Relaxed structures: Cd2Zn4S5Te

Biaxial strain was applied to Cd2Zn4S5Te in the (0001) plane. Positive strain is tensile. The atoms and the rest of the lattice relaxed, so that the only stress is the imposed one.

Cd2Zn4S5Te (P3), -1.5% biaxial strain in the (0001) plane, relaxed in r2SCAN (VASP):
{"group": "P3", "cell": {"a": 6.841, "c": 6.6}, "sites": [["Cd", "1a", 0, 0, 0.0148], ["Cd", "1b", "1/3", "2/3", 0.9653], ["S", "1a", 0, 0, 0.3986], ["S", "1c", "2/3", "1/3", 0.3648], ["S", "3d", 0.3524, 0.031, 0.8619], ["Te", "1b", "1/3", "2/3", 0.388], ["Zn", "1c", "2/3", "1/3", 0.0062], ["Zn", "3d", 0.3408, 0.036, 0.5088]]}

Cd2Zn4S5Te (P3), -1.5% biaxial strain in the (0001) plane, relaxed in PBEsol (Quantum ESPRESSO):
{"group": "P3", "cell": {"a": 6.787, "c": 6.557}, "sites": [["Cd", "1a", 0, 0, 0.0144], ["Cd", "1b", "1/3", "2/3", 0.9649], ["S", "1a", 0, 0, 0.397], ["S", "1c", "2/3", "1/3", 0.3647], ["S", "3d", 0.352, 0.0304, 0.8621], ["Te", "1b", "1/3", "2/3", 0.3877], ["Zn", "1c", "2/3", "1/3", 0.0072], ["Zn", "3d", 0.3405, 0.0367, 0.5092]]}

Cd2Zn4S5Te (P3), -3% biaxial strain in the (0001) plane, relaxed in r2SCAN (VASP):
{"group": "P3", "cell": {"a": 6.737, "c": 6.671}, "sites": [["Cd", "1a", 0, 0, 0.0193], ["Cd", "1b", "1/3", "2/3", 0.9691], ["S", "1a", 0, 0, 0.3968], ["S", "1c", "2/3", "1/3", 0.3615], ["S", "3d", 0.3517, 0.0311, 0.859], ["Te", "1b", "1/3", "2/3", 0.3858], ["Zn", "1c", "2/3", "1/3", 0.0074], ["Zn", "3d", 0.3413, 0.037, 0.5111]]}

Cd2Zn4S5Te (P3), -3% biaxial strain in the (0001) plane, relaxed in PBEsol (Quantum ESPRESSO):
{"group": "P3", "cell": {"a": 6.684, "c": 6.629}, "sites": [["Cd", "1a", 0, 0, 0.0193], ["Cd", "1b", "1/3", "2/3", 0.9686], ["S", "1a", 0, 0, 0.3953], ["S", "1c", "2/3", "1/3", 0.3614], ["S", "3d", 0.3513, 0.0307, 0.8591], ["Te", "1b", "1/3", "2/3", 0.3853], ["Zn", "1c", "2/3", "1/3", 0.0087], ["Zn", "3d", 0.3414, 0.0376, 0.5114]]}

Cd2Zn4S5Te (P3), -4.5% biaxial strain in the (0001) plane, relaxed in r2SCAN (VASP):
{"group": "P3", "cell": {"a": 6.633, "c": 6.743}, "sites": [["Cd", "1a", 0, 0, 0.0245], ["Cd", "1b", "1/3", "2/3", 0.9723], ["S", "1a", 0, 0, 0.3955], ["S", "1c", "2/3", "1/3", 0.3581], ["S", "3d", 0.3507, 0.0313, 0.8561], ["Te", "1b", "1/3", "2/3", 0.3832], ["Zn", "1c", "2/3", "1/3", 0.0088], ["Zn", "3d", 0.3425, 0.0376, 0.5132]]}

Cd2Zn4S5Te (P3), -4.5% biaxial strain in the (0001) plane, relaxed in PBEsol (Quantum ESPRESSO):
{"group": "P3", "cell": {"a": 6.58, "c": 6.703}, "sites": [["Cd", "1a", 0, 0, 0.0244], ["Cd", "1b", "1/3", "2/3", 0.972], ["S", "1a", 0, 0, 0.3938], ["S", "1c", "2/3", "1/3", 0.3577], ["S", "3d", 0.3504, 0.031, 0.8561], ["Te", "1b", "1/3", "2/3", 0.3827], ["Zn", "1c", "2/3", "1/3", 0.0099], ["Zn", "3d", 0.3424, 0.0386, 0.5137]]}

Cd2Zn4S5Te (P3), -4.5% biaxial strain in the (0001) plane, other dimensions held, relaxed in r2SCAN (VASP):
{"group": "P3", "cell": {"a": 6.633, "c": 6.535}, "sites": [["Cd", "1a", 0, 0, 0.0216], ["Cd", "1b", "1/3", "2/3", 0.9672], ["S", "1a", 0, 0, 0.3984], ["S", "1c", "2/3", "1/3", 0.3605], ["S", "3d", 0.3516, 0.032, 0.859], ["Te", "1b", "1/3", "2/3", 0.3854], ["Zn", "1c", "2/3", "1/3", 0.0088], ["Zn", "3d", 0.3421, 0.0374, 0.5104]]}

Cd2Zn4S5Te (P3), -4.5% biaxial strain in the (0001) plane, other dimensions held, relaxed in PBEsol (Quantum ESPRESSO):
{"group": "P3", "cell": {"a": 6.58, "c": 6.486}, "sites": [["Cd", "1a", 0, 0, 0.021], ["Cd", "1b", "1/3", "2/3", 0.966], ["S", "1a", 0, 0, 0.3968], ["S", "1c", "2/3", "1/3", 0.3606], ["S", "3d", 0.3514, 0.0317, 0.8593], ["Te", "1b", "1/3", "2/3", 0.3847], ["Zn", "1c", "2/3", "1/3", 0.0103], ["Zn", "3d", 0.3419, 0.0383, 0.5109]]}
